Relaxed structures: InGaO3

The amount of Pb in InGaO3 was varied, by putting it in place of one In atom in cells of 30 and 20 atoms. In each cell the atoms and the lattice relaxed.

InGaO3 (P63/mmc), relaxed in vdW-DF3-opt1 (Quantum ESPRESSO):
{"group": "P6_3/mmc", "cell": {"a": 3.327, "c": 12.067}, "sites": [["Ga", "2c", "1/3", "2/3", 0.25], ["In", "2a", 0, 0, 0], ["O", "2b", 0, 0, 0.25], ["O", "4f", "1/3", "2/3", 0.0873]]}

InGaO3 (P63/mmc), relaxed in r2SCAN+rVV10 (our DFT code):
{"group": "P6_3/mmc", "cell": {"a": 3.313, "c": 12.012}, "sites": [["Ga", "2c", "1/3", "2/3", 0.25], ["In", "2a", 0, 0, 0], ["O", "2b", 0, 0, 0.25], ["O", "4f", "1/3", "2/3", 0.0875]]}

InGaO3 (P63/mmc), relaxed in r2SCANh (our DFT code):
{"group": "P6_3/mmc", "cell": {"a": 3.31, "c": 12.009}, "sites": [["Ga", "2c", "1/3", "2/3", 0.25], ["In", "2a", 0, 0, 0], ["O", "2b", 0, 0, 0.25], ["O", "4f", "1/3", "2/3", 0.0874]]}

Pb substituting for In in InGaO3 (P63/mmc), 16.7% Pb, spin-polarized, relaxed in r2SCAN (our DFT code):
{"group": "P-31m", "cell": {"a": 5.794, "c": 12.12}, "sites": [["Ga", "6k", 0, 0.3354, 0.2533], ["In", "1b", 0, 0, 0.5], ["In", "2c", "1/3", "2/3", 0], ["In", "2d", "1/3", "2/3", 0.5], ["O", "2e", 0, 0, 0.2468], ["O", "4h", "1/3", "2/3", 0.2563], ["O", "6k", 0, 0.3314, 0.4141], ["O", "6k", 0, 0.3545, 0.0919], ["Pb", "1a", 0, 0, 0]]}

Pb substituting for In in InGaO3 (P63/mmc), 16.7% Pb, spin-polarized, relaxed in PBEsol (our DFT code) (doubtful):
{"group": "P-31m", "cell": {"a": 5.801, "c": 12.134}, "sites": [["Ga", "6k", 0, 0.335, 0.2533], ["In", "1b", 0, 0, 0.5], ["In", "2c", "1/3", "2/3", 0], ["In", "2d", "1/3", "2/3", 0.5], ["O", "2e", 0, 0, 0.247], ["O", "4h", "1/3", "2/3", 0.255], ["O", "6k", 0, 0.3317, 0.4142], ["O", "6k", 0, 0.3499, 0.0909], ["Pb", "1a", 0, 0, 0]]}

Pb substituting for In in InGaO3 (P63/mmc), 16.7% Pb, spin-polarized, relaxed in r2SCAN+rVV10 (our DFT code):
{"group": "P-31m", "cell": {"a": 5.779, "c": 12.087}, "sites": [["Ga", "6k", 0, 0.3353, 0.2532], ["In", "1b", 0, 0, 0.5], ["In", "2c", "1/3", "2/3", 0], ["In", "2d", "1/3", "2/3", 0.5], ["O", "2e", 0, 0, 0.2467], ["O", "4h", "1/3", "2/3", 0.2563], ["O", "6k", 0, 0.3314, 0.4141], ["O", "6k", 0, 0.3545, 0.0919], ["Pb", "1a", 0, 0, 0]]}

Pb substituting for In in InGaO3 (P63/mmc), 25% Pb, relaxed in r2SCAN (our DFT code):
{"group": "P-3m1", "cell": {"a": 3.353, "c": 24.387}, "sites": [["Ga", "2d", "1/3", "2/3", 0.133], ["Ga", "2d", "1/3", "2/3", 0.6223], ["In", "1b", 0, 0, 0.5], ["In", "2c", 0, 0, 0.2553], ["O", "2c", 0, 0, 0.1327], ["O", "2c", 0, 0, 0.3776], ["O", "2d", "1/3", "2/3", 0.052], ["O", "2d", "1/3", "2/3", 0.2128], ["O", "2d", "1/3", "2/3", 0.5425], ["O", "2d", "1/3", "2/3", 0.7022], ["Pb", "1a", 0, 0, 0]]}

Pb substituting for In in InGaO3 (P63/mmc), 25% Pb, relaxed in PBEsol (our DFT code):
{"group": "P-3m1", "cell": {"a": 3.357, "c": 24.403}, "sites": [["Ga", "2d", "1/3", "2/3", 0.133], ["Ga", "2d", "1/3", "2/3", 0.6224], ["In", "1b", 0, 0, 0.5], ["In", "2c", 0, 0, 0.2553], ["O", "2c", 0, 0, 0.1325], ["O", "2c", 0, 0, 0.3776], ["O", "2d", "1/3", "2/3", 0.0518], ["O", "2d", "1/3", "2/3", 0.2128], ["O", "2d", "1/3", "2/3", 0.5424], ["O", "2d", "1/3", "2/3", 0.7024], ["Pb", "1a", 0, 0, 0]]}

Pb substituting for In in InGaO3 (P63/mmc), 25% Pb, relaxed in vdW-DF3-opt1 (Quantum ESPRESSO):
{"group": "P-3m1", "cell": {"a": 3.357, "c": 24.425}, "sites": [["Ga", "2d", "1/3", "2/3", 0.1327], ["Ga", "2d", "1/3", "2/3", 0.6225], ["In", "1b", 0, 0, 0.5], ["In", "2c", 0, 0, 0.2551], ["O", "2c", 0, 0, 0.1321], ["O", "2c", 0, 0, 0.3775], ["O", "2d", "1/3", "2/3", 0.0515], ["O", "2d", "1/3", "2/3", 0.2126], ["O", "2d", "1/3", "2/3", 0.5424], ["O", "2d", "1/3", "2/3", 0.7025], ["Pb", "1a", 0, 0, 0]]}

Pb substituting for In in InGaO3 (P63/mmc), 25% Pb, relaxed in r2SCAN+rVV10 (our DFT code):
{"group": "P-3m1", "cell": {"a": 3.344, "c": 24.324}, "sites": [["Ga", "2d", "1/3", "2/3", 0.133], ["Ga", "2d", "1/3", "2/3", 0.6224], ["In", "1b", 0, 0, 0.5], ["In", "2c", 0, 0, 0.2553], ["O", "2c", 0, 0, 0.1327], ["O", "2c", 0, 0, 0.3776], ["O", "2d", "1/3", "2/3", 0.052], ["O", "2d", "1/3", "2/3", 0.2128], ["O", "2d", "1/3", "2/3", 0.5425], ["O", "2d", "1/3", "2/3", 0.7022], ["Pb", "1a", 0, 0, 0]]}
